SrNiGeZn2 (Cmcm)

SrNiGeZn2 was derived from SrAu2Zn2 (I4/mmm) by replacing 50% of the Au by Ni in an ordered pattern, then replacing Au by Ge.

How was it computed?
We optimised the atoms and lattice with plane-wave r2SCAN, keeping the symmetry. For comparison we relaxed it with the hybrid HSE06, PBEsol and the machine-learned potential MACE-MPA-0.

Computing times, on virtual CPUs of a shared AMD EPYC server
Method | k-points | One run
r2SCAN | 6×5×6 | 83 s on 1 CPU
PBEsol | 6×5×6 | 48 s on 1 CPU
r2SCAN+rVV10 | 6×5×6 | 54 s on 1 CPU
HSE06 | 6×5×6 | 1.8 min on 6 CPUs
MACE-MPA-0 | n/a | under 1 s on 1 CPU
PBEsol+DMFT (w2dynamics) | 6×6×6 | not given
One run is the wall time to compute the 10-atom cell from scratch, at fixed geometry with those k-points, plus any analysis of its bands, orbitals and charges, which differs between methods. DMFT's k-points and times are for primitive cells, which can have fewer atoms, and one run covers its bands and all the iterations of its loop.

The properties listed below are for a state with no moment on Ni. HSE06 tends to make a metal's bands too wide and its moments too large, so a GGA is often nearer to measurement. The density of states is a broadened average over interpolated bands, and can be 20% or more from the value at the Fermi level itself.

Where are the atoms?
The crystal is orthorhombic (Cmcm). Its primitive cell in extended XYZ format, in Å:
10
Lattice="4.3477 4.3477 0 4.3296 -4.3296 0 -2.1739 -2.1739 -4.9793" pbc="T T T"
Zn 2.225 -4.27 -2.49
Zn 2.105 -0.06 -2.49
Zn 4.27 -2.225 -2.49
Zn 0.06 -2.105 -2.49
Sr 2.174 2.174 -4.975
Sr 4.339 0.009 -0.004
Ni 2.165 -2.165 -1.246
Ni 0 0 -3.734
Ge 2.174 2.174 -1.061
Ge 4.339 0.009 -3.919

What does the calculation predict?
Property | r2SCAN | HSE06 | PBEsol | MACE-MPA-0
Formation energy (eV/atom) | −0.329 | −0.310 | −0.322 | −0.314
Volume per atom (Å³) | 18.75 | 19.15 | 18.30 | 19.40
Bulk modulus (GPa) | n/a | n/a | 73 | 58
Density of states at E_F (states/eV per atom) | 0.42 | 0.30 | 0.46 | n/a
Highest phonon at Γ (cm⁻¹) | 249 | 242 | 259 | 219

It has no band gap in r2SCAN, and the states at the Fermi level are mainly Ni d and Ge p. It has none in HSE06 either. Dynamical mean-field theory (PBEsol+DMFT in w2dynamics; U = 8.5 eV and J = 0.93 eV on Ni d) describes the paramagnet at 600 K. Such results depend on U and J. The paramagnet is a Fermi liquid. It has a mass enhancement of 1.1 and no large unscreened d moment.

What is known of its stability?
At 0 K, r2SCAN finds no imaginary vibration at the zone centre.